Crystal record: Pd3Mg3Sn2 (Pmm2)

This crystal was modelled from Pd3Cd3Sn2 (Pmm2; itself made from Ag3Sn by substitution) by replacing Cd by Mg.

VASP relaxed the cell in PBE, with PBE PAW potentials (Mg, Pd, Sn_d), a 520 eV cutoff, Gaussian smearing of 0.1 eV. A copy was also relaxed with the machine-learned potential PET-OMAD-S.

Computing times, on virtual CPUs of a shared server
Method | k-points | One run
PBE (VASP) | 9×6×7 | 4.2 min on 1 CPU
PET-OMAD-S | n/a | under 1 s on 1 CPU
One run is the wall time to compute the 8-atom cell from scratch, at fixed geometry with those k-points, plus any analysis of its bands, orbitals and charges, which differs between methods.

The density of states is a broadened average over interpolated bands, and can be 20% or more from the value at the Fermi level itself.

The crystal is orthorhombic (Pmm2). Its primitive cell in JSON:
{"lattice_angstrom": [[4.4239, 0.0, 0.0], [0.0, 6.2565, 0.0], [0.0, 0.0, 5.3312]], "species": ["Pd", "Pd", "Pd", "Mg", "Mg", "Mg", "Sn", "Sn"], "fractional": [[0.0, 0.5, 0.3343], [0.0, 0.2475, 0.839], [0.0, 0.7525, 0.839], [0.5, 0.0, 0.6864], [0.5, 0.2676, 0.159], [0.5, 0.7324, 0.159], [0.0, 0.0, 0.3187], [0.5, 0.5, 0.6647]]}

At 0 K, PET-OMAD-S finds a vibration that is very soft or unstable.

Property | Method and value
Formation energy (eV/atom) | PBE gives −0.459, PET-OMAD-S gives −0.470
Volume per atom (Å³) | PBE gives 18.44, PET-OMAD-S gives 17.61
Bulk modulus (GPa) | PET-OMAD-S gives 89
Density of states at E_F (states/eV per atom) | PBE gives 0.32

It has no band gap in PBE, and the states at the Fermi level are mainly Pd d and Sn p.